Relaxed structures: Ta2O5

A uniaxial stress strained Ta2O5 along [010]. Positive strain is tensile. The atoms and the rest of the lattice relaxed, so that the only stress is the imposed one.

Ta2O5 (Pmmn), +0.75% uniaxial strain along [010], relaxed in PBEsol (VASP):
{"group": "Pmmn", "origin": 2, "cell": {"a": 3.829, "b": 13.113, "c": 3.866}, "sites": [["O", "2a", 0.25, 0.25, 0.9993], ["O", "4e", 0.25, 0.1013, 0.4988], ["O", "4e", 0.25, 0.5641, 0.0003], ["Ta", "4e", 0.25, 0.1044, 0.9962]]}

Ta2O5 (Pmmn), +1.5% uniaxial strain along [010], relaxed in PBEsol (VASP):
{"group": "Pmmn", "origin": 2, "cell": {"a": 3.813, "b": 13.211, "c": 3.865}, "sites": [["O", "2a", 0.25, 0.25, 0.9998], ["O", "4e", 0.25, 0.1022, 0.4997], ["O", "4e", 0.25, 0.5635, 0.0001], ["Ta", "4e", 0.25, 0.1051, 0.9992]]}

Ta2O5 (Pmmn), +2.25% uniaxial strain along [010], relaxed in PBEsol (VASP):
{"group": "Cmmm", "cell": {"a": 3.797, "b": 13.308, "c": 3.865}, "sites": [["O", "2a", 0, 0, 0], ["O", "4i", 0, 0.313, 0], ["O", "4j", 0, 0.147, 0.5], ["Ta", "4i", 0, 0.1443, 0]]}

Ta2O5 (Pmmn), +2.25% uniaxial strain along [010], other dimensions held, relaxed in PBEsol (VASP):
{"group": "Pmmn", "origin": 2, "cell": {"a": 3.845, "b": 13.308, "c": 3.867}, "sites": [["O", "2a", 0.25, 0.25, 0.9999], ["O", "4e", 0.25, 0.102, 0.5], ["O", "4e", 0.25, 0.5637, 0], ["Ta", "4e", 0.25, 0.1051, 0.9997]]}
